Relaxed structures: Ge

Superlattices of Ge and Si were built with (001) interfaces. Each has n planes of Ge and then n of Si, and n was varied. Each stands free: its atoms and lattice relaxed, so the two kinds of layer share one in-plane lattice. The two pure crystals are given unstrained, in the same structure.

Ge (P43212), relaxed in vdW-DF3-opt1 (Quantum ESPRESSO):
{"group": "P4_32_12", "cell": {"a": 5.941, "c": 7.026}, "sites": [["Ge", "4a", 0.0869, 0.0869, 0], ["Ge", "8b", 0.1321, 0.6692, 0.0042]]}

Ge (P43212), relaxed in TPSS (VASP):
{"group": "P4_32_12", "cell": {"a": 5.989, "c": 7.072}, "sites": [["Ge", "4a", 0.089, 0.089, 0], ["Ge", "8b", 0.1317, 0.6709, 0.0061]]}

SiGe (P21), 2 + 2 superlattice, relaxed in HSE06 (VASP):
{"group": "P2_1", "cell": {"a": 5.781, "b": 5.781, "c": 6.926, "beta": 90.48}, "sites": [["Ge", "2a", 0.1186, 0.1651, 0.8744], ["Ge", "2a", 0.1674, 0.5876, 0.8713], ["Ge", "2a", 0.4096, 0.1257, 0.1395], ["Si", "2a", 0.076, 0.8698, 0.6258], ["Si", "2a", 0.3322, 0.4212, 0.3797], ["Si", "2a", 0.3742, 0.8305, 0.3906]]}

SiGe (P21), 2 + 2 superlattice, relaxed in PBEsol (GPAW):
{"group": "P2_1", "cell": {"a": 5.785, "b": 5.783, "c": 6.87, "beta": 90.53}, "sites": [["Ge", "2a", 0.116, 0.1675, 0.8657], ["Ge", "2a", 0.1654, 0.5917, 0.8721], ["Ge", "2a", 0.4098, 0.1268, 0.1322], ["Si", "2a", 0.0736, 0.8672, 0.6172], ["Si", "2a", 0.3352, 0.4184, 0.3798], ["Si", "2a", 0.3757, 0.8284, 0.3835]]}

SiGe (P21), 2 + 2 superlattice, relaxed in r2SCAN (VASP):
{"group": "P2_1", "cell": {"a": 5.802, "b": 5.801, "c": 6.967, "beta": 90.4}, "sites": [["Ge", "2a", 0.1207, 0.1649, 0.8782], ["Ge", "2a", 0.1682, 0.5867, 0.8715], ["Ge", "2a", 0.4101, 0.1245, 0.1426], ["Si", "2a", 0.0771, 0.8712, 0.6296], ["Si", "2a", 0.3311, 0.4219, 0.3795], ["Si", "2a", 0.3739, 0.8308, 0.3936]]}

SiGe (P21), 2 + 2 superlattice, relaxed in LDA (VASP):
{"group": "P2_1", "cell": {"a": 5.761, "b": 5.76, "c": 6.841, "beta": 90.51}, "sites": [["Ge", "2a", 0.117, 0.1673, 0.8666], ["Ge", "2a", 0.1653, 0.5913, 0.8719], ["Ge", "2a", 0.4103, 0.1264, 0.133], ["Si", "2a", 0.0736, 0.8679, 0.6181], ["Si", "2a", 0.3351, 0.4188, 0.3796], ["Si", "2a", 0.3755, 0.8284, 0.3843]]}

SiGe (P21), 2 + 2 superlattice, relaxed in vdW-DF3-opt1 (Quantum ESPRESSO):
{"group": "P2_1", "cell": {"a": 5.802, "b": 5.803, "c": 6.898, "beta": 90.43}, "sites": [["Ge", "2a", 0.0873, 0.1279, 0.3659], ["Ge", "2a", 0.3359, 0.5884, 0.6287], ["Ge", "2a", 0.3815, 0.1654, 0.6306], ["Si", "2a", 0.1249, 0.8303, 0.115], ["Si", "2a", 0.1646, 0.4201, 0.1209], ["Si", "2a", 0.4263, 0.8678, 0.8796]]}

SiGe (P21), 2 + 2 superlattice, relaxed in TPSS (VASP):
{"group": "P2_1", "cell": {"a": 5.816, "b": 5.818, "c": 6.919, "beta": 90.56}, "sites": [["Ge", "2a", 0.0914, 0.1256, 0.3649], ["Ge", "2a", 0.3343, 0.592, 0.6283], ["Ge", "2a", 0.3835, 0.167, 0.6336], ["Si", "2a", 0.1254, 0.8281, 0.1128], ["Si", "2a", 0.1653, 0.4198, 0.1197], ["Si", "2a", 0.4276, 0.8674, 0.8817]]}

SiGe (P21), 4 + 4 superlattice, relaxed in HSE06 (VASP):
{"group": "P2_1", "cell": {"a": 5.782, "b": 5.781, "c": 13.863, "beta": 90.01}, "sites": [["Ge", "2a", 0.0823, 0.8663, 0.3075], ["Ge", "2a", 0.1196, 0.1641, 0.4368], ["Ge", "2a", 0.1656, 0.5838, 0.4359], ["Ge", "2a", 0.3396, 0.4163, 0.6935], ["Ge", "2a", 0.3772, 0.8392, 0.6992], ["Ge", "2a", 0.4144, 0.1267, 0.5667], ["Si", "2a", 0.0825, 0.8763, 0.8246], ["Si", "2a", 0.1236, 0.1699, 0.9451], ["Si", "2a", 0.1691, 0.5825, 0.9393], ["Si", "2a", 0.3271, 0.4191, 0.181], ["Si", "2a", 0.3788, 0.8275, 0.1836], ["Si", "2a", 0.4184, 0.1284, 0.0657]]}

SiGe (P21), 4 + 4 superlattice, relaxed in PBEsol (GPAW):
{"group": "P2_1", "cell": {"a": 5.783, "b": 5.783, "c": 13.742, "beta": 90.01}, "sites": [["Ge", "2a", 0.0794, 0.8624, 0.3027], ["Ge", "2a", 0.1167, 0.1652, 0.4319], ["Ge", "2a", 0.1621, 0.587, 0.4359], ["Ge", "2a", 0.3441, 0.4139, 0.6931], ["Ge", "2a", 0.3783, 0.8388, 0.6954], ["Ge", "2a", 0.4157, 0.1288, 0.5621], ["Si", "2a", 0.081, 0.8754, 0.8212], ["Si", "2a", 0.1225, 0.1721, 0.9416], ["Si", "2a", 0.1663, 0.5854, 0.9394], ["Si", "2a", 0.3295, 0.416, 0.1809], ["Si", "2a", 0.3816, 0.8248, 0.1791], ["Si", "2a", 0.4207, 0.1302, 0.062]]}

SiGe (P21), 4 + 4 superlattice, relaxed in r2SCAN (VASP):
{"group": "P2_1", "cell": {"a": 5.801, "b": 5.801, "c": 13.941, "beta": 90.02}, "sites": [["Ge", "2a", 0.0823, 0.8681, 0.3098], ["Ge", "2a", 0.1212, 0.1643, 0.4387], ["Ge", "2a", 0.1666, 0.583, 0.4361], ["Ge", "2a", 0.3391, 0.4175, 0.693], ["Ge", "2a", 0.3758, 0.8392, 0.7003], ["Ge", "2a", 0.4145, 0.1256, 0.5682], ["Si", "2a", 0.0828, 0.8768, 0.8257], ["Si", "2a", 0.1242, 0.169, 0.9466], ["Si", "2a", 0.17, 0.5813, 0.9391], ["Si", "2a", 0.3263, 0.4199, 0.1815], ["Si", "2a", 0.3772, 0.8281, 0.1858], ["Si", "2a", 0.4177, 0.1273, 0.0676]]}

Si (P43212), relaxed in HSE06 (VASP):
{"group": "P4_32_12", "cell": {"a": 5.638, "c": 6.797}, "sites": [["Si", "4a", 0.0805, 0.0805, 0], ["Si", "8b", 0.128, 0.6649, 0.9896]]}

Si (P43212), relaxed in PBEsol (GPAW):
{"group": "P4_32_12", "cell": {"a": 5.641, "c": 6.747}, "sites": [["Si", "4a", 0.0831, 0.0831, 0], ["Si", "8b", 0.1298, 0.6662, 0.9968]]}

Si (P43212), relaxed in LDA (VASP):
{"group": "P4_32_12", "cell": {"a": 5.616, "c": 6.721}, "sites": [["Si", "4a", 0.0828, 0.0828, 0], ["Si", "8b", 0.1294, 0.6661, 0.9958]]}

Si (P43212), relaxed in vdW-DF3-opt1 (Quantum ESPRESSO):
{"group": "P4_32_12", "cell": {"a": 5.67, "c": 6.787}, "sites": [["Si", "4a", 0.0826, 0.0826, 0], ["Si", "8b", 0.1285, 0.6665, 0.9939]]}

Si (P43212), relaxed in TPSS (VASP):
{"group": "P4_32_12", "cell": {"a": 5.652, "c": 6.777}, "sites": [["Si", "4a", 0.082, 0.082, 0], ["Si", "8b", 0.1286, 0.6659, 0.993]]}
